Orthorhombic La3SiC2O9F3 from first principles

This crystal was modelled from LaCO3F (P-62m) by replacing 33.3% of the C by Si in an ordered pattern.

How was it computed?
We optimised the atoms and lattice with plane-wave r2SCAN in VASP, keeping the symmetry. We then ran the hybrid HSE06 (VASP) on the result. For comparison we relaxed it with PBEsol (VASP).

Computing times, on virtual CPUs of a shared AMD EPYC server
Method | k-points | One run
r2SCAN (VASP) | 3×3×4 | 2.1 min on 16 CPUs
PBEsol (VASP) | 3×3×4 | 4.1 min on 2 CPUs
HSE06 (VASP) | 2×2×2 | 4 min on 12 CPUs
One run is the wall time to compute the 18-atom cell from scratch, at fixed geometry with those k-points, plus any analysis of its bands, orbitals and charges, which differs between methods.

A machine-learned potential finds that this structure, once disturbed, distorts and gains at least 44 meV per atom. The formation energy's elemental references include diamond-cubic C.

Where are the atoms?
The crystal is orthorhombic, Amm2 (No. 38), with a = 5.112 Å, b = 12.298 Å, c = 7.449 Å. Its sites are Si 2b (1/2, 0, 0.623); C 4e (1/2, 0.2083, 0.188); O 2b (1/2, 0, 0.412), 4e (1/2, 0.3053, 0.262), 4c (0.233, 0, 0.722), 8f (0.278, 0.1641, 0.155); F 2a (0, 0, 0.020), 4d (0, 0.1625, 0.496); La 2a (0, 0, 0.321), 4d (0, 0.3381, 0.334). Si has 3 O at 1.55 to 1.57 Å; C has 3 O at 1.28 to 1.31 Å.

What does the calculation predict?
Property | r2SCAN | HSE06 | PBEsol
Band gap (eV) | 4.99 | 6.69 | 4.49
Formation energy (eV/atom) | −3.090 | n/a | −2.899
Volume per atom (Å³) | 13.01 | n/a | 12.78

In r2SCAN the gap is nearly direct; the valence edge is mainly O p; the conduction edge is mainly La f. PBEsol in the program GPAW has no result, as it didn't converge within the allowed steps. mBJ in the program VASP has no result, as it failed a test of convergence.